Orthorhombic BaPt2P4 from first principles

This crystal was derived from BaNi2P4 (Immm) by replacing Ni by Pt.

How was it computed?
r2SCAN: meta-GGA DFT (our DFT code), gave the structure
HSE06: hybrid DFT (our DFT code), relaxed for itself

Computing times, on virtual CPUs of a shared AMD EPYC server
Method | k-points | One run
r2SCAN (our DFT code) | 9×9×9 | 2.1 min on 1 CPU
rMS-RPBEl (VASP) | 9×9×9 | not given
r2SCAN+SOC (our DFT code) | 9×9×9 | 1.8 min on 6 CPUs
HSE06 (our DFT code) | 7×7×7 | 54 s on 6 CPUs
One run is the wall time to compute the 7-atom cell from scratch, at fixed geometry with those k-points, plus any analysis of its bands, orbitals and charges, which differs between methods.

The formation energy's elemental references include orthorhombic P. The resistivity is only the part that phonons cause in a perfect, ordered crystal, by the Boltzmann equation with harmonic phonons and no thermal expansion. In tests, half of 74 compounds measured 1.1 to 2 times r2SCAN's value, or 1.2 to 2.1 times PBEsol's, in part from their defects. A quarter measured more, carbides often several times as much, and a few about a third less than was computed. Spin-orbit coupling is left out, and can matter with Pt: in tests with Ta, W, Re, Ir and Pt, leaving it out put the resistivity 4 to 36% low. The mean over directions is the inverse of the mean conductivity, and is near a polycrystal's value. HSE06 tends to make a metal's bands too wide and its moments too large, so a GGA is often nearer to measurement.

Where are the atoms?
data_BaPt2P4
_symmetry_space_group_name_H-M 'Immm'
_symmetry_Int_Tables_number 71
_cell_length_a 6.372
_cell_length_b 6.422
_cell_length_c 6.795
_cell_angle_alpha 90
_cell_angle_beta 90
_cell_angle_gamma 90
loop_
_atom_site_label
_atom_site_fract_x
_atom_site_fract_y
_atom_site_fract_z
P1 0 0.2476 0.5
P2 0.5 0 0.2261
Pt1 0.2216 0.5 0
Ba1 0 0 0

What does the calculation predict?
Property | Method and value
Formation energy (eV/atom) | r2SCAN gives −0.809, HSE06 gives −0.820
Volume per atom (Å³) | r2SCAN gives 19.86, HSE06 gives 19.70
Resistivity from phonons at 300 K (mean over directions), in μΩ cm | r2SCAN gives 18.6
Bulk modulus (GPa) | HSE06 gives 116

It has no band gap in r2SCAN, and the states at the Fermi level are mainly P p and Pt d. It has none in HSE06 either.

What is known of its stability?
At 0 K, r2SCAN finds no imaginary vibration in a supercell of 56 atoms.